Relaxed structures: CuBr

In CuBr, every Cu atom was replaced by Li, Ag or Au. Each began in the structure of CuBr, and the atoms and the lattice relaxed within its symmetry.

CuBr (F-43m), relaxed in PBEsol (Quantum ESPRESSO):
{"group": "F-43m", "cell": {"a": 5.58}, "sites": [["Br", "4a", 0, 0, 0], ["Cu", "4c", 0.25, 0.25, 0.25]]}

AuBr (F-43m), unstable to distortion according to a learned potential, relaxed in PBEsol (Quantum ESPRESSO):
{"group": "F-43m", "cell": {"a": 6.098}, "sites": [["Au", "4c", 0.25, 0.25, 0.25], ["Br", "4a", 0, 0, 0]]}
